Crystal record: LuCuSi (P63mc)

LuCuSi was derived from LuCuPb (P63mc) by replacing Pb by Si.

Method
The geometry is from r2SCAN (our DFT code, 500 eV cutoff) under symmetry constraints. Values from the hybrid HSE06 (our DFT code), PBEsol (our DFT code) and MS0 (VASP) follow a separate relaxation.

Computing times, on virtual CPUs of a shared AMD EPYC server
Method | k-points | One run
r2SCAN (our DFT code) | 9×9×5 | 38 s on 1 CPU
PBEsol (our DFT code) | 9×9×5 | 22 s on 1 CPU
r2SCAN+SOC (our DFT code) | 9×9×5 | 67 s on 1 CPU
MS0 (VASP) | 9×9×5 | not given
HSE06 (our DFT code) | 7×7×4 | 78 s on 2 CPUs
One run is the wall time to compute the 6-atom cell from scratch, at fixed geometry with those k-points, plus any analysis of its bands, orbitals and charges, which differs between methods.

HSE06 tends to make a metal's bands too wide and its moments too large, so a GGA is often nearer to measurement. MS0 is the first meta-GGA “made simple”. The density of states is a broadened average over interpolated bands, and can be 20% or more from the value at the Fermi level itself.

Structure
data_LuCuSi
_symmetry_space_group_name_H-M 'P63mc'
_symmetry_Int_Tables_number 186
_cell_length_a 4.111
_cell_length_b 4.111
_cell_length_c 7.008
_cell_angle_alpha 90
_cell_angle_beta 90
_cell_angle_gamma 120
loop_
_atom_site_label
_atom_site_fract_x
_atom_site_fract_y
_atom_site_fract_z
Cu1 0.3333 0.6667 0.1992
Lu1 0 0 0.4804
Si1 0.6667 0.3333 0.2516

Properties
Property | r2SCAN | HSE06 | PBEsol | MS0
Formation energy (eV/atom) | −0.697 | −0.693 | −0.684 | −0.560
Volume per atom (Å³) | 17.10 | 17.48 | 16.63 | 16.73
Bulk modulus (GPa) | n/a | 98 | 111 | n/a
Density of states at E_F (states/eV per atom) | 0.19 | 0.12 | 0.19 | 0.14
Shear modulus (GPa) | n/a | 68 | 74 | n/a
Debye temperature from elasticity (K) | n/a | 359 | 372 | n/a
Highest phonon at Γ (cm⁻¹) | 331 | 319 | 331 | n/a

It has no band gap in r2SCAN. It has none in HSE06 either.

Stability
At 0 K, r2SCAN finds no imaginary vibration at the zone centre. The machine-learned potential PET-MAD-S 1.6 relaxes the crystal into a higher symmetry, or very nearly so.